Crystal record: Tb5Fe19B6 (P6/mmm)

The starting structure is that of Lu5Ni19B6 (P6/mmm), with Lu replaced by Tb, and Ni replaced by Fe.

VASP relaxed the atoms and the lattice in PBE, with PBE PAW potentials (B, Fe_pv, Tb_3), a 520 eV cutoff, Gaussian smearing of 0.1 eV and 6×6×2 k-points along the computed cell's own vectors. The spins are collinear and spin–orbit coupling is left out, so no moment has an orbital part. An atom's moment is the part within a sphere round it, so the atoms' moments needn't add up to the cell's. In a test, such moments on V to Ni lay typically 0.2 to 0.4 μB from measured ordered moments.

Computing times, on virtual CPUs of a shared Intel Xeon server
Method | k-points | Work | Runs | Total CPU time
PBE (VASP) | 6×6×2 | 1 cell of 30 atoms, relaxed | 4 | 5 h
A total includes any relaxation, mostly from another method's geometry, and further runs for band edges, spin states, other properties or references, whose cells and meshes can differ.

The 4f electrons of Tb are frozen in the core, as in Tb³⁺, so no computed moment includes theirs. By Hund's rules the free ion has 9 μB, from spin and orbit together, and a crystal's field can lower that. The PBE formation energy is against the pure elements, each relaxed by the same method, and has no fitted corrections. In a test on known compounds, such values lay typically 0.05 eV per atom from measured enthalpies, and over 0.18 in one case of ten. It doesn't show whether the crystal is stable against other compounds.

The crystal is hexagonal, P6/mmm (No. 191), with a = 5.058 Å, c = 17.124 Å. These and the sites are of the conventional cell, and the computed one has 30 atoms.

Element | Site | Position | Spin moment in PBE, without the 4f electrons of Tb (μB)
B | 4h | 1/3, 2/3, 0.0891 | −0.11
B | 2d | 1/3, 2/3, 1/2 | −0.13
Fe | 3f | 0, 1/2, 0 | 1.41
Fe | 4h | 1/3, 2/3, 0.2945 | 2.47
Fe | 6i | 0, 1/2, 0.1770 | 1.88
Fe | 6i | 0, 1/2, 0.4123 | 1.91
Tb | 2e | 0, 0, 0.2950 | −0.36
Tb | 2e | 0, 0, 0.0919 | −0.31
Tb | 1b | 0, 0, 1/2 | −0.34

Net spin moment of the 30-atom cell, without the 4f electrons of Tb: PBE gives 33.65 μB
Formation energy: PBE gives −0.253 eV/atom
Volume: PBE gives 12.64 Å³ per atom

In PBE the state given has antiparallel spins that don't cancel, and no gap or one of under 0.1 eV. Its spins started with sizes of 3 μB on Fe. The crystal was relaxed from a start with parallel spins. No other order was tried, so the true one is left open. The relaxation kept the symmetry of the atoms and their starting spins. Any distortions of under 0.02 Å were then averaged out.